Relaxed structures: CdHgTe2

The amount of Al in CdHgTe2 was varied, by putting it in place of one Hg atom in cells of 32 and 16 atoms. In each cell the atoms and the lattice relaxed.

CdHgTe2 (P-4m2), relaxed in revPBE (SIESTA):
{"group": "P-4m2", "cell": {"a": 4.695, "c": 6.688}, "sites": [["Cd", "1a", 0, 0, 0], ["Hg", "1c", 0.5, 0.5, 0.5], ["Te", "2g", 0, 0.5, 0.7494]]}

Al substituting for Hg in CdHgTe2 (P-4m2), 12.5% Al, relaxed in PBE (VASP):
{"group": "I-42m", "cell": {"a": 13.282, "c": 13.225}, "sites": [["Al", "2b", 0, 0, 0.5], ["Cd", "16j", 0.0035, 0.2483, 0.7477], ["Hg", "2a", 0, 0, 0], ["Hg", "4c", 0, 0.5, 0], ["Hg", "8i", 0.2496, 0.2496, 0.5033], ["Te", "8i", 0.1169, 0.1169, 0.3824], ["Te", "8i", 0.1265, 0.1265, 0.8747], ["Te", "16j", 0.1229, 0.3731, 0.1279]]}

Al substituting for Hg in CdHgTe2 (P-4m2), 12.5% Al, relaxed in revPBE (SIESTA):
{"group": "I-42m", "cell": {"a": 13.268, "c": 13.371}, "sites": [["Al", "2b", 0, 0, 0.5], ["Cd", "16j", 0.004, 0.248, 0.7481], ["Hg", "2a", 0, 0, 0], ["Hg", "4c", 0, 0.5, 0], ["Hg", "8i", 0.2486, 0.2486, 0.5046], ["Te", "8i", 0.1182, 0.1182, 0.3822], ["Te", "8i", 0.1267, 0.1267, 0.8766], ["Te", "16j", 0.1226, 0.3734, 0.1273]]}

Al substituting for Hg in CdHgTe2 (P-4m2), 25% Al, relaxed in PBE (VASP):
{"group": "I-4m2", "cell": {"a": 9.42, "c": 13.152}, "sites": [["Al", "2c", 0, 0.5, 0.25], ["Cd", "8g", 0.2473, 0.2473, 0.5], ["Hg", "2d", 0, 0.5, 0.75], ["Hg", "4e", 0, 0, 0.2535], ["Te", "8i", 0, 0.2524, 0.624], ["Te", "8i", 0, 0.263, 0.1302]]}

Al substituting for Hg in CdHgTe2 (P-4m2), 25% Al, relaxed in revPBE (SIESTA):
{"group": "I-4m2", "cell": {"a": 9.39, "c": 13.375}, "sites": [["Al", "2d", 0, 0.5, 0.75], ["Cd", "8g", 0.2481, 0.2481, 0], ["Hg", "2c", 0, 0.5, 0.25], ["Hg", "4e", 0, 0, 0.2443], ["Te", "8i", 0, 0.2529, 0.1243], ["Te", "8i", 0, 0.2579, 0.6306]]}
